Relaxed structures: CoPdGe2

Films of CoPdGe2 with (100) faces were cut to different thicknesses. Each has the bulk's composition, and bare surfaces. The in-plane lattice was held at the bulk's, and all atoms relaxed.

The (100) surface of CoPdGe2 (P21), 4.8 Å film, relaxed in PBEsol (Quantum ESPRESSO):
8
Lattice="4.7281 0 0 0 4.909 0 0 0 16.9541" pbc="T T F"
Pd 1.878 0.568 7.042
Ge 2.81 3.053 7.026
Ge 4.274 0.626 7.547
Co 0.494 3.01 7.813
Co 2.858 1.98 9.141
Ge 1.91 4.364 9.407
Ge 0.446 1.937 9.928
Pd 4.242 4.423 9.912

The (100) surface of CoPdGe2 (P21), 9.5 Å film, relaxed in PBEsol (Quantum ESPRESSO):
16
Lattice="4.7281 0 0 0 4.909 0 0 0 21.7248" pbc="T T F"
Ge 2.95 3.602 6.604
Co 0.579 3.2 6.983
Ge 4.27 1.095 7.09
Pd 1.838 0.775 7.986
Ge 1.633 3.182 9
Pd 4.02 4.352 9.074
Ge 0.654 1.009 10.383
Co 2.967 1.796 10.489
Co 0.603 3.234 11.236
Ge 3.018 4.021 11.342
Pd 1.656 0.678 12.651
Ge 3.997 1.849 12.725
Pd 4.202 4.256 13.739
Ge 1.906 3.935 14.635
Co 2.943 1.831 14.742
Ge 0.586 1.428 15.121

The (100) surface of CoPdGe2 (P21), 14.3 Å film, relaxed in PBEsol (Quantum ESPRESSO):
24
Lattice="4.7281 0 0 0 4.909 0 0 0 26.4956" pbc="T T F"
Ge 3.075 3.526 6.529
Co 0.68 3.148 6.908
Ge 4.425 0.974 6.996
Pd 1.964 0.71 8.008
Ge 1.78 3.16 8.894
Pd 4.196 4.256 9.08
Ge 0.579 1.137 10.306
Co 2.906 1.857 10.516
Ge 3.019 4.146 11.253
Co 0.478 3.126 11.533
Pd 1.507 0.672 12.639
Ge 3.76 1.814 12.795
Ge 1.396 3.257 13.7
Pd 3.871 4.399 13.856
Co 2.842 1.945 14.963
Ge 0.655 0.925 15.242
Co 0.542 3.214 15.98
Ge 2.943 3.934 16.19
Pd 1.832 0.815 17.416
Ge 4.144 1.911 17.601
Pd 4.328 4.361 18.488
Ge 2.061 4.098 19.5
Co 3.044 1.923 19.587
Ge 0.711 1.546 19.967
